Relaxed structures: Ag2GaBO4

The amount of Ni in Ag2GaBO4 was varied, by putting it in place of one Ag atom (site 2 of 2) in cells of 32 and 16 atoms. In each cell the atoms and the lattice relaxed.

Ni substituting for Ag (site 2 of 2) in Ag2GaBO4 (I-4), 12.5% Ni, spin-polarized, relaxed in r2SCAN:
{"group": "I-4", "cell": {"a": 6.778, "c": 15.434}, "sites": [["Ag", "2a", 0, 0, 0], ["Ag", "2b", 0, 0, 0.5], ["Ag", "2d", 0, 0.5, 0.75], ["Ag", "8g", 0.2414, 0.2515, 0.1235], ["B", "4e", 0, 0, 0.2565], ["B", "4f", 0, 0.5, 0.5027], ["Ga", "8g", 0.243, 0.7478, 0.1264], ["Ni", "2c", 0, 0.5, 0.25], ["O", "8g", 0.0414, 0.8253, 0.6911], ["O", "8g", 0.0428, 0.8147, 0.2041], ["O", "8g", 0.0448, 0.3251, 0.9423], ["O", "8g", 0.0468, 0.3274, 0.4479]]}

Ni substituting for Ag (site 2 of 2) in Ag2GaBO4 (I-4), 12.5% Ni, spin-polarized, relaxed in PBEsol:
{"group": "I-4", "cell": {"a": 6.703, "c": 15.587}, "sites": [["Ag", "2a", 0, 0, 0], ["Ag", "2b", 0, 0, 0.5], ["Ag", "2d", 0, 0.5, 0.75], ["Ag", "8g", 0.2383, 0.2511, 0.1235], ["B", "4e", 0, 0, 0.2573], ["B", "4f", 0, 0.5, 0.5032], ["Ga", "8g", 0.2413, 0.7472, 0.1266], ["Ni", "2c", 0, 0.5, 0.25], ["O", "8g", 0.0381, 0.8226, 0.6906], ["O", "8g", 0.0401, 0.8116, 0.2058], ["O", "8g", 0.042, 0.3228, 0.9422], ["O", "8g", 0.0439, 0.3251, 0.4487]]}

Ni substituting for Ag (site 2 of 2) in Ag2GaBO4 (I-4), 25% Ni, spin-polarized, relaxed in r2SCAN:
{"group": "P-4", "cell": {"a": 4.711, "c": 7.867}, "sites": [["Ag", "1b", 0, 0, 0.5], ["Ag", "2g", 0, 0.5, 0.2545], ["B", "1a", 0, 0, 0], ["B", "1d", 0.5, 0.5, 0.5], ["Ga", "2g", 0, 0.5, 0.7556], ["Ni", "1c", 0.5, 0.5, 0], ["O", "4h", 0.1476, 0.773, 0.9013], ["O", "4h", 0.2775, 0.3727, 0.6089]]}

Ni substituting for Ag (site 2 of 2) in Ag2GaBO4 (I-4), 25% Ni, spin-polarized, relaxed in PBEsol:
{"group": "P-4", "cell": {"a": 4.66, "c": 7.937}, "sites": [["Ag", "1b", 0, 0, 0.5], ["Ag", "2g", 0, 0.5, 0.2541], ["B", "1a", 0, 0, 0], ["B", "1d", 0.5, 0.5, 0.5], ["Ga", "2g", 0, 0.5, 0.7562], ["Ni", "1c", 0.5, 0.5, 0], ["O", "4h", 0.1539, 0.7728, 0.9029], ["O", "4h", 0.2779, 0.3678, 0.6084]]}
